Tetragonal TiCoPdIn from first principles

TiCoPdIn was built from HfCoPdIn (F-43m) by rearranging the Co and Pd atoms into a pattern of space group P4/nmm, then replacing Hf by Ti.

VASP relaxed the cell in PBEsol, with PBE PAW potentials (Ti_sv, Co, Pd, In_d), a 450 eV cutoff, Gaussian smearing of 0.1 eV. That geometry also served for r2SCAN (VASP) and v2-sregTM (VASP). A copy was also relaxed with the machine-learned potential PET-OMat-S.

Computing times, on virtual CPUs of a shared Intel Xeon server
Method | k-points | One run
PBEsol (VASP) | 8×8×6 | not given
r2SCAN (VASP) | 8×8×6 | not given
v2-sregTM (VASP) | 8×8×6 | not given
PET-OMat-S | n/a | under 1 s on 1 CPU
PBEsol+DMFT (w2dynamics) | 8×8×6 | 21 min on 8 CPUs
One run is the wall time to compute the 8-atom cell from scratch, at fixed geometry with those k-points, plus any analysis of its bands, orbitals and charges, which differs between methods. DMFT's k-points and times are for primitive cells, which can have fewer atoms, and one run covers its bands and all the iterations of its loop.

v2-sregTM is a simplified and regularised form of Tao and Mo's meta-GGA. The density of states is a broadened average over interpolated bands, and can be 20% or more from the value at the Fermi level itself. Bulk TiCoPdIn (TiCoPdIn) was computed with parallel spins. At its relaxed geometry under PBEsol, one antiparallel start ends about 25 meV per magnetic atom higher, and no other order was tried.

Tetragonal, P4/nmm (No. 129, origin choice 1), with a = 4.128 Å, c = 6.904 Å
Co 2b (0, 0, 1/2)
Pd 2a (0, 0, 0)
In 2c (1/2, 0, 0.264)
Ti 2c (0, 1/2, 0.284)

At 0 K, PET-OMat-S finds no imaginary vibration in a supercell of 32 atoms.

Property | Method and value
Formation energy (eV/atom) | PBEsol gives −0.458, PET-OMat-S gives −0.419
Spin moment per atom (μB) | PBEsol gives 0.12, r2SCAN gives 0.20, v2-sregTM gives 0.16
Volume per atom (Å³) | PBEsol gives 14.70, PET-OMat-S gives 15.35
Bulk modulus (GPa) | PET-OMat-S gives 139
Density of states within 0.4 eV of E_F (states/eV per atom) | PBEsol gives 0.68, r2SCAN gives 0.56, v2-sregTM gives 0.60

It has no band gap in PBEsol, and the states at the Fermi level are mainly Co d and Ti d. r2SCAN-L in the program VASP has no result, as it failed a test of convergence. Dynamical mean-field theory (PBEsol+DMFT in w2dynamics; U = 7.3 eV and J = 0.88 eV on Co d; U = 5.1 eV and J = 0.7 eV on Pd d; U = 3.7 eV and J = 0.57 eV on Ti d) describes the paramagnet at 600 K. Such results depend on U and J. The paramagnet is a Fermi liquid. It has a mass enhancement of 1.6 and no large unscreened d moment.